Tetragonal AgCuHgHfS4 from first principles

AgCuHgHfS4 was modelled from AgCuHgSnS4 (I-4) by replacing Sn by Hf.

Method
VASP relaxed the cell in r2SCAN, with PBE PAW potentials (S, Cu, Ag, Hf_pv, Hg), a 500 eV cutoff, Gaussian smearing of 0.1 eV. That geometry also served for the hybrid HSE06 (VASP). A copy was also relaxed with PBEsol (GPAW).

Computing times, on virtual CPUs of a shared Intel Xeon server
Method | k-points | One run
r2SCAN (VASP) | 9×9×9 | not given
PBEsol (GPAW) | 9×9×9 | 3.4 min on 8 CPUs
CAM-B3LYP (VASP) | 3×3×3 | not given
HSE06 (VASP) | 5×5×5 | not given
One run is the wall time to compute the 8-atom cell from scratch, at fixed geometry with those k-points, plus any analysis of its bands, orbitals and charges, which differs between methods. Semilocal runs correct the energies, forces and stresses of CAM-B3LYP (VASP) for a coarse k-mesh, and a single run's time leaves them out.

Spin-orbit coupling is left out of the properties listed below, though the crystal holds Hg. The formation energy's elemental references include the S8 molecule.

Structure
The crystal is tetragonal (I-4). Its primitive cell in JSON:
{"lattice_angstrom": [[-2.8679, 2.8679, 5.5262], [2.8679, -2.8679, 5.5262], [2.8679, 2.8679, -5.5262]], "species": ["S", "S", "S", "S", "Cu", "Ag", "Hf", "Hg"], "fractional": [[0.4023, 0.8646, 0.0272], [0.1354, 0.1626, 0.5377], [0.8374, 0.3752, 0.9728], [0.6248, 0.5977, 0.4623], [0.5, 0.5, 0.0], [0.0, 0.0, 0.0], [0.75, 0.25, 0.5], [0.25, 0.75, 0.5]]}

Properties
Method | Band gap (eV) | Formation energy (eV/atom) | Volume per atom (Å³)
r2SCAN | 0.76 | −0.738 | 22.73
HSE06 | 1.62 | n/a | n/a
PBEsol | 0.64 | −0.618 | 22.15

In r2SCAN the gap is indirect; the valence edge is mainly Cu d and S p; the conduction edge is mainly Hg s and Hf d. CAM-B3LYP typically makes a semiconductor's gap 2.5 eV too wide. The hybrid CAM-B3LYP in the program VASP disagrees on the band gap, giving 4.35 eV.

Stability
At 0 K, the machine-learned potential PET-OMAD-S finds no imaginary vibration in a supercell of 64 atoms.